Relaxed structures: Si3N4

Biaxial strain was applied to Si3N4 in the (10-10) plane. Positive strain is tensile. The atoms and the rest of the lattice relaxed, so that the only stress is the imposed one.

Si3N4 (P63/m), -0.8% biaxial strain in the (10-10) plane, relaxed in PBEsol:
{"group": "P2_1/m", "cell": {"a": 7.564, "b": 2.887, "c": 7.643, "beta": 119.65}, "sites": [["N", "2e", 0.0278, 0.25, 0.6988], ["N", "2e", 0.3033, 0.25, 0.3327], ["N", "2e", 0.3279, 0.75, 0.0287], ["N", "2e", 0.3339, 0.75, 0.6681], ["Si", "2e", 0.173, 0.75, 0.7682], ["Si", "2e", 0.2351, 0.75, 0.4097], ["Si", "2e", 0.4056, 0.25, 0.1734]]}

Si3N4 (P63/m), -1.6% biaxial strain in the (10-10) plane, relaxed in PBEsol:
{"group": "P2_1/m", "cell": {"a": 7.503, "b": 2.864, "c": 7.662, "beta": 119.3}, "sites": [["N", "2e", 0.026, 0.25, 0.6979], ["N", "2e", 0.3062, 0.25, 0.3354], ["N", "2e", 0.3256, 0.75, 0.0279], ["N", "2e", 0.3345, 0.75, 0.6696], ["Si", "2e", 0.1721, 0.75, 0.769], ["Si", "2e", 0.2379, 0.75, 0.4131], ["Si", "2e", 0.4046, 0.25, 0.1729]]}

Si3N4 (P63/m), -2.4% biaxial strain in the (10-10) plane, relaxed in PBEsol:
{"group": "P2_1/m", "cell": {"a": 7.442, "b": 2.841, "c": 7.68, "beta": 118.95}, "sites": [["N", "2e", 0.0241, 0.25, 0.6971], ["N", "2e", 0.3092, 0.25, 0.3381], ["N", "2e", 0.3231, 0.75, 0.0271], ["N", "2e", 0.3351, 0.75, 0.6712], ["Si", "2e", 0.1711, 0.75, 0.7697], ["Si", "2e", 0.2406, 0.75, 0.4166], ["Si", "2e", 0.4036, 0.25, 0.1725]]}

Si3N4 (P63/m), -2.4% biaxial strain in the (10-10) plane, other dimensions held, relaxed in PBEsol:
{"group": "P2_1/m", "cell": {"a": 7.442, "b": 2.841, "c": 7.579, "beta": 119.4}, "sites": [["N", "2e", 0.0273, 0.75, 0.3347], ["N", "2e", 0.2989, 0.75, 0.9738], ["N", "2e", 0.3278, 0.25, 0.3036], ["N", "2e", 0.3353, 0.25, 0.6697], ["Si", "2e", 0.1733, 0.25, 0.413], ["Si", "2e", 0.2336, 0.25, 0.8288], ["Si", "2e", 0.4034, 0.75, 0.2332]]}
